Relaxed structures: CdZnTe2

Shear strain was applied to CdZnTe2 between [1-100] and [0001]. The strain is the decrease of the right angle between them, in hundredths of a radian. Indices refer to the conventional cell of the ordered crystal (R3m). On the cubic axes of the simpler crystal in which Zn and Cd aren't told apart, [0001] is of the type <111> and [1-100] is of the type <211>. Only the atoms relaxed in the strained cells.

CdZnTe2 (R3m), relaxed in PBEsol+D3(BJ) (VASP):
{"group": "R3m", "cell": {"a": 4.377, "c": 21.635}, "sites": [["Cd", "3a", 0, 0, 0.0006], ["Te", "3a", 0, 0, 0.1283], ["Te", "3a", 0, 0, 0.6177], ["Zn", "3a", 0, 0, 0.4976]]}

CdZnTe2 (R3m), relaxed in MS1 (VASP):
{"group": "R3m", "cell": {"a": 4.466, "c": 22.051}, "sites": [["Cd", "3a", 0, 0, 0.9998], ["Te", "3a", 0, 0, 0.3819], ["Te", "3a", 0, 0, 0.8719], ["Zn", "3a", 0, 0, 0.5021]]}

CdZnTe2 (R3m), relaxed in LDA (SIESTA):
{"group": "R3m", "cell": {"a": 4.421, "c": 21.751}, "sites": [["Cd", "3a", 0, 0, 0.0001], ["Te", "3a", 0, 0, 0.1279], ["Te", "3a", 0, 0, 0.6186], ["Zn", "3a", 0, 0, 0.4977]]}

CdZnTe2 (R3m), +2.25% shear strain between [1-100] and [0001], relaxed in r2SCAN (VASP):
{"group": "Cm", "cell": {"a": 7.743, "b": 4.47, "c": 7.744, "beta": 108.17}, "sites": [["Cd", "2a", 0.0029, 0, 0.9995], ["Te", "2a", 0.3694, 0.5, 0.6155], ["Te", "2a", 0.3827, 0, 0.1464], ["Zn", "2a", 0.0007, 0.5, 0.5057]]}

CdZnTe2 (R3m), +2.25% shear strain between [1-100] and [0001], relaxed in PBEsol (Quantum ESPRESSO):
{"group": "Cm", "cell": {"a": 7.682, "b": 4.435, "c": 7.676, "beta": 108.19}, "sites": [["Cd", "2a", 0.0019, 0, 0.9991], ["Te", "2a", 0.37, 0.5, 0.6154], ["Te", "2a", 0.3818, 0, 0.1461], ["Zn", "2a", 0.002, 0.5, 0.5066]]}

CdZnTe2 (R3m), +2.25% shear strain between [1-100] and [0001], relaxed in PBEsol+D3(BJ) (VASP):
{"group": "Cm", "cell": {"a": 7.582, "b": 4.377, "c": 7.588, "beta": 108.16}, "sites": [["Cd", "2a", 0.0022, 0, 0.9982], ["Te", "2a", 0.3694, 0.5, 0.615], ["Te", "2a", 0.3823, 0, 0.1467], ["Zn", "2a", 0.0018, 0.5, 0.5071]]}

CdZnTe2 (R3m), +2.25% shear strain between [1-100] and [0001], relaxed in MS1 (VASP):
{"group": "Cm", "cell": {"a": 7.736, "b": 4.466, "c": 7.735, "beta": 108.18}, "sites": [["Cd", "2a", 0.4947, 0.5, 0.9993], ["Te", "2a", 0.3756, 0, 0.1458], ["Te", "2a", 0.3757, 0.5, 0.6155], ["Zn", "2a", 0.0097, 0.5, 0.5066]]}

CdZnTe2 (R3m), +2.25% shear strain between [1-100] and [0001], relaxed in LDA (SIESTA):
{"group": "Cm", "cell": {"a": 7.657, "b": 4.421, "c": 7.632, "beta": 108.24}, "sites": [["Cd", "2a", 0.0026, 0, 0.9997], ["Te", "2a", 0.3699, 0.5, 0.6164], ["Te", "2a", 0.3815, 0, 0.144], ["Zn", "2a", 0.0017, 0.5, 0.5069]]}

CdZnTe2 (R3m), +4.5% shear strain between [1-100] and [0001], relaxed in r2SCAN (VASP):
{"group": "Cm", "cell": {"a": 7.744, "b": 4.47, "c": 7.69, "beta": 107.02}, "sites": [["Cd", "2a", 0.0047, 0, 0.9994], ["Te", "2a", 0.3681, 0.5, 0.6157], ["Te", "2a", 0.3821, 0, 0.1464], ["Zn", "2a", 0.0008, 0.5, 0.5057]]}

CdZnTe2 (R3m), +4.5% shear strain between [1-100] and [0001], relaxed in PBEsol (Quantum ESPRESSO):
{"group": "Cm", "cell": {"a": 7.684, "b": 4.435, "c": 7.622, "beta": 107.04}, "sites": [["Cd", "2a", 0.0041, 0, 0.999], ["Te", "2a", 0.3684, 0.5, 0.6155], ["Te", "2a", 0.3814, 0, 0.1461], ["Zn", "2a", 0.0018, 0.5, 0.5066]]}

CdZnTe2 (R3m), +4.5% shear strain between [1-100] and [0001], relaxed in PBEsol+D3(BJ) (VASP):
{"group": "Cm", "cell": {"a": 7.584, "b": 4.377, "c": 7.535, "beta": 107.0}, "sites": [["Cd", "2a", 0.0047, 0, 0.9981], ["Te", "2a", 0.3674, 0.5, 0.6152], ["Te", "2a", 0.3821, 0, 0.1467], ["Zn", "2a", 0.0015, 0.5, 0.5071]]}

CdZnTe2 (R3m), +4.5% shear strain between [1-100] and [0001], relaxed in MS1 (VASP):
{"group": "Cm", "cell": {"a": 7.737, "b": 4.466, "c": 7.681, "beta": 107.02}, "sites": [["Cd", "2a", 0.0085, 0, 0.9989], ["Te", "2a", 0.3651, 0.5, 0.6158], ["Te", "2a", 0.3853, 0, 0.1453], ["Zn", "2a", 0.4968, 0, 0.5072]]}

CdZnTe2 (R3m), +4.5% shear strain between [1-100] and [0001], relaxed in LDA (SIESTA):
{"group": "Cm", "cell": {"a": 7.659, "b": 4.421, "c": 7.579, "beta": 107.09}, "sites": [["Cd", "2a", 0.0049, 0, 0.9996], ["Te", "2a", 0.3681, 0.5, 0.6166], ["Te", "2a", 0.3812, 0, 0.144], ["Zn", "2a", 0.0014, 0.5, 0.5069]]}

CdZnTe2 (R3m), +6.75% shear strain between [1-100] and [0001], relaxed in r2SCAN (VASP):
{"group": "Cm", "cell": {"a": 7.747, "b": 4.47, "c": 7.637, "beta": 105.85}, "sites": [["Cd", "2a", 0.0069, 0, 0.9991], ["Te", "2a", 0.3663, 0.5, 0.6158], ["Te", "2a", 0.3819, 0, 0.1463], ["Zn", "2a", 0.0006, 0.5, 0.5059]]}

CdZnTe2 (R3m), +6.75% shear strain between [1-100] and [0001], relaxed in PBEsol (Quantum ESPRESSO):
{"group": "Cm", "cell": {"a": 7.686, "b": 4.435, "c": 7.569, "beta": 105.87}, "sites": [["Cd", "2a", 0.0062, 0, 0.9988], ["Te", "2a", 0.3668, 0.5, 0.6157], ["Te", "2a", 0.3811, 0, 0.146], ["Zn", "2a", 0.0016, 0.5, 0.5066]]}

CdZnTe2 (R3m), +6.75% shear strain between [1-100] and [0001], relaxed in PBEsol+D3(BJ) (VASP):
{"group": "Cm", "cell": {"a": 7.586, "b": 4.377, "c": 7.483, "beta": 105.84}, "sites": [["Cd", "2a", 0.007, 0, 0.9979], ["Te", "2a", 0.3657, 0.5, 0.6154], ["Te", "2a", 0.3817, 0, 0.1466], ["Zn", "2a", 0.0014, 0.5, 0.5071]]}

CdZnTe2 (R3m), +6.75% shear strain between [1-100] and [0001], relaxed in MS1 (VASP):
{"group": "Cm", "cell": {"a": 7.74, "b": 4.466, "c": 7.628, "beta": 105.86}, "sites": [["Cd", "2a", 0.0056, 0, 0.9989], ["Te", "2a", 0.3674, 0.5, 0.6158], ["Te", "2a", 0.3808, 0, 0.1454], ["Zn", "2a", 0.0019, 0.5, 0.5069]]}

CdZnTe2 (R3m), +6.75% shear strain between [1-100] and [0001], relaxed in LDA (SIESTA):
{"group": "Cm", "cell": {"a": 7.661, "b": 4.421, "c": 7.526, "beta": 105.92}, "sites": [["Cd", "2a", 0.007, 0, 0.9994], ["Te", "2a", 0.3665, 0.5, 0.6169], ["Te", "2a", 0.3809, 0, 0.1439], ["Zn", "2a", 0.0013, 0.5, 0.5069]]}
